Relaxed structures: SiGe

In SiGe, one Ge atom in 32 (next to 2 Ge and 2 Si) was replaced by C or Sn. All runs used one cell of 64 atoms, in which the atoms and the lattice relaxed.

C substituting for Ge (next to 2 Ge and 2 Si) in SiGe (P-4m2), 1 in 32, relaxed in HSE06:
{"group": "Fmm2", "cell": {"a": 15.599, "b": 15.611, "c": 22.049}, "sites": [["C", "4a", 0, 0, 0.3083], ["Ge", "4a", 0, 0, 0.8101], ["Ge", "8b", 0.25, 0.25, 0.3099], ["Ge", "8c", 0, 0.1077, 0.3653], ["Ge", "8c", 0, 0.1243, 0.6251], ["Ge", "8c", 0, 0.1259, 0.1249], ["Ge", "8c", 0, 0.128, 0.8753], ["Ge", "8c", 0, 0.2451, 0.3095], ["Ge", "8d", 0.243, 0, 0.3099], ["Ge", "16e", 0.1223, 0.1215, 0.4367], ["Ge", "16e", 0.1251, 0.1257, 0.9405], ["Ge", "16e", 0.2468, 0.1236, 0.1266], ["Ge", "16e", 0.2497, 0.1247, 0.875], ["Si", "4a", 0, 0, 0.0629], ["Si", "4a", 0, 0, 0.5618], ["Si", "8b", 0.25, 0.25, 0.0626], ["Si", "8c", 0, 0.249, 0.5621], ["Si", "8d", 0.1049, 0, 0.257], ["Si", "8d", 0.1245, 0, 0.0026], ["Si", "8d", 0.1255, 0, 0.5023], ["Si", "8d", 0.1285, 0, 0.7476], ["Si", "8d", 0.2493, 0, 0.0625], ["Si", "16e", 0.1209, 0.1222, 0.1911], ["Si", "16e", 0.1239, 0.2471, 0.5012], ["Si", "16e", 0.1249, 0.2499, 0.7473], ["Si", "16e", 0.1258, 0.1248, 0.6875]]}

C substituting for Ge (next to 2 Ge and 2 Si) in SiGe (P-4m2), 1 in 32, relaxed in PBEsol:
{"group": "Fmm2", "cell": {"a": 15.576, "b": 15.587, "c": 22.001}, "sites": [["C", "4a", 0, 0, 0.3084], ["Ge", "4a", 0, 0, 0.8101], ["Ge", "8b", 0.25, 0.25, 0.3099], ["Ge", "8c", 0, 0.1076, 0.3652], ["Ge", "8c", 0, 0.1242, 0.6251], ["Ge", "8c", 0, 0.126, 0.1249], ["Ge", "8c", 0, 0.1281, 0.8754], ["Ge", "8c", 0, 0.245, 0.3095], ["Ge", "8d", 0.2427, 0, 0.3096], ["Ge", "16e", 0.1222, 0.1215, 0.4366], ["Ge", "16e", 0.1251, 0.1257, 0.9406], ["Ge", "16e", 0.2466, 0.1235, 0.1267], ["Ge", "16e", 0.2496, 0.1247, 0.8749], ["Si", "4a", 0, 0, 0.063], ["Si", "4a", 0, 0, 0.5618], ["Si", "8b", 0.25, 0.25, 0.0627], ["Si", "8c", 0, 0.2489, 0.5621], ["Si", "8d", 0.1045, 0, 0.2571], ["Si", "8d", 0.1244, 0, 0.0027], ["Si", "8d", 0.1256, 0, 0.5023], ["Si", "8d", 0.1286, 0, 0.7476], ["Si", "8d", 0.2493, 0, 0.0625], ["Si", "16e", 0.1208, 0.122, 0.1912], ["Si", "16e", 0.1239, 0.2469, 0.5012], ["Si", "16e", 0.1249, 0.2499, 0.7472], ["Si", "16e", 0.1258, 0.1248, 0.6875]]}

C substituting for Ge (next to 2 Ge and 2 Si) in SiGe (P-4m2), 1 in 32, relaxed in r2SCAN:
{"group": "Fmm2", "cell": {"a": 15.592, "b": 15.603, "c": 22.034}, "sites": [["C", "4a", 0, 0, 0.3083], ["Ge", "4a", 0, 0, 0.8102], ["Ge", "8b", 0.25, 0.25, 0.31], ["Ge", "8c", 0, 0.1082, 0.3656], ["Ge", "8c", 0, 0.1243, 0.6251], ["Ge", "8c", 0, 0.1259, 0.1249], ["Ge", "8c", 0, 0.1279, 0.8753], ["Ge", "8c", 0, 0.2453, 0.3096], ["Ge", "8d", 0.2431, 0, 0.31], ["Ge", "16e", 0.1224, 0.1216, 0.4367], ["Ge", "16e", 0.1251, 0.1257, 0.9404], ["Ge", "16e", 0.2469, 0.1236, 0.1266], ["Ge", "16e", 0.2497, 0.1247, 0.875], ["Si", "4a", 0, 0, 0.0629], ["Si", "4a", 0, 0, 0.5619], ["Si", "8b", 0.25, 0.25, 0.0626], ["Si", "8c", 0, 0.249, 0.5621], ["Si", "8d", 0.1052, 0, 0.2569], ["Si", "8d", 0.1245, 0, 0.0025], ["Si", "8d", 0.1255, 0, 0.5022], ["Si", "8d", 0.1284, 0, 0.7477], ["Si", "8d", 0.2493, 0, 0.0625], ["Si", "16e", 0.121, 0.1223, 0.191], ["Si", "16e", 0.1239, 0.2472, 0.5011], ["Si", "16e", 0.1249, 0.2499, 0.7474], ["Si", "16e", 0.1258, 0.1248, 0.6875]]}

Sn substituting for Ge (next to 2 Ge and 2 Si) in SiGe (P-4m2), 1 in 32, relaxed in HSE06:
{"group": "Fmm2", "cell": {"a": 15.746, "b": 15.749, "c": 22.269}, "sites": [["Ge", "4a", 0, 0, 0.4402], ["Ge", "8b", 0.25, 0.25, 0.4401], ["Ge", "8c", 0, 0.248, 0.4402], ["Ge", "8d", 0.1239, 0, 0.3751], ["Ge", "8d", 0.1247, 0, 0.125], ["Ge", "8d", 0.1252, 0, 0.625], ["Ge", "8d", 0.1315, 0, 0.8715], ["Ge", "8d", 0.2483, 0, 0.44], ["Ge", "16e", 0.1248, 0.125, 0.3101], ["Ge", "16e", 0.1251, 0.2499, 0.875], ["Ge", "16e", 0.1255, 0.2489, 0.6255], ["Ge", "16e", 0.1262, 0.126, 0.8087], ["Si", "4a", 0, 0, 0.1879], ["Si", "4a", 0, 0, 0.6875], ["Si", "8b", 0.25, 0.25, 0.1877], ["Si", "8c", 0, 0.1239, 0.5026], ["Si", "8c", 0, 0.1248, 0.7473], ["Si", "8c", 0, 0.1252, 0.2475], ["Si", "8c", 0, 0.1317, 0.0059], ["Si", "8c", 0, 0.2498, 0.6877], ["Si", "8d", 0.2497, 0, 0.1876], ["Si", "16e", 0.1251, 0.1248, 0.5623], ["Si", "16e", 0.1258, 0.1263, 0.0634], ["Si", "16e", 0.249, 0.1254, 0.2469], ["Si", "16e", 0.2499, 0.1251, 0.0025], ["Sn", "4a", 0, 0, 0.9399]]}

Sn substituting for Ge (next to 2 Ge and 2 Si) in SiGe (P-4m2), 1 in 32, relaxed in PBEsol:
{"group": "Fmm2", "cell": {"a": 15.719, "b": 15.722, "c": 22.218}, "sites": [["Ge", "4a", 0, 0, 0.4403], ["Ge", "8b", 0.25, 0.25, 0.4401], ["Ge", "8c", 0, 0.2479, 0.4401], ["Ge", "8d", 0.1239, 0, 0.3752], ["Ge", "8d", 0.1247, 0, 0.125], ["Ge", "8d", 0.1253, 0, 0.625], ["Ge", "8d", 0.1316, 0, 0.8713], ["Ge", "8d", 0.2483, 0, 0.44], ["Ge", "16e", 0.1248, 0.1249, 0.3101], ["Ge", "16e", 0.1251, 0.2499, 0.875], ["Ge", "16e", 0.1256, 0.2489, 0.6256], ["Ge", "16e", 0.1262, 0.1261, 0.8086], ["Si", "4a", 0, 0, 0.1879], ["Si", "4a", 0, 0, 0.6874], ["Si", "8b", 0.25, 0.25, 0.1878], ["Si", "8c", 0, 0.1239, 0.5025], ["Si", "8c", 0, 0.1248, 0.7473], ["Si", "8c", 0, 0.1252, 0.2475], ["Si", "8c", 0, 0.132, 0.006], ["Si", "8c", 0, 0.2498, 0.6877], ["Si", "8d", 0.2497, 0, 0.1876], ["Si", "16e", 0.1251, 0.1248, 0.5622], ["Si", "16e", 0.1259, 0.1263, 0.0635], ["Si", "16e", 0.2489, 0.1254, 0.247], ["Si", "16e", 0.2499, 0.125, 0.0025], ["Sn", "4a", 0, 0, 0.9399]]}

Sn substituting for Ge (next to 2 Ge and 2 Si) in SiGe (P-4m2), 1 in 32, relaxed in r2SCAN:
{"group": "Fmm2", "cell": {"a": 15.735, "b": 15.737, "c": 22.249}, "sites": [["Ge", "4a", 0, 0, 0.4401], ["Ge", "8b", 0.25, 0.25, 0.44], ["Ge", "8c", 0, 0.2479, 0.44], ["Ge", "8d", 0.1239, 0, 0.3752], ["Ge", "8d", 0.1247, 0, 0.125], ["Ge", "8d", 0.1252, 0, 0.625], ["Ge", "8d", 0.1316, 0, 0.8714], ["Ge", "8d", 0.2483, 0, 0.4399], ["Ge", "16e", 0.1248, 0.125, 0.3102], ["Ge", "16e", 0.1251, 0.2499, 0.875], ["Ge", "16e", 0.1256, 0.2489, 0.6256], ["Ge", "16e", 0.1262, 0.126, 0.8088], ["Si", "4a", 0, 0, 0.1879], ["Si", "4a", 0, 0, 0.6875], ["Si", "8b", 0.25, 0.25, 0.1877], ["Si", "8c", 0, 0.1239, 0.5024], ["Si", "8c", 0, 0.1248, 0.7475], ["Si", "8c", 0, 0.1252, 0.2476], ["Si", "8c", 0, 0.1319, 0.0059], ["Si", "8c", 0, 0.2498, 0.6877], ["Si", "8d", 0.2497, 0, 0.1876], ["Si", "16e", 0.1251, 0.1248, 0.5622], ["Si", "16e", 0.1258, 0.1264, 0.0635], ["Si", "16e", 0.2489, 0.1255, 0.2471], ["Si", "16e", 0.2499, 0.1251, 0.0024], ["Sn", "4a", 0, 0, 0.9398]]}
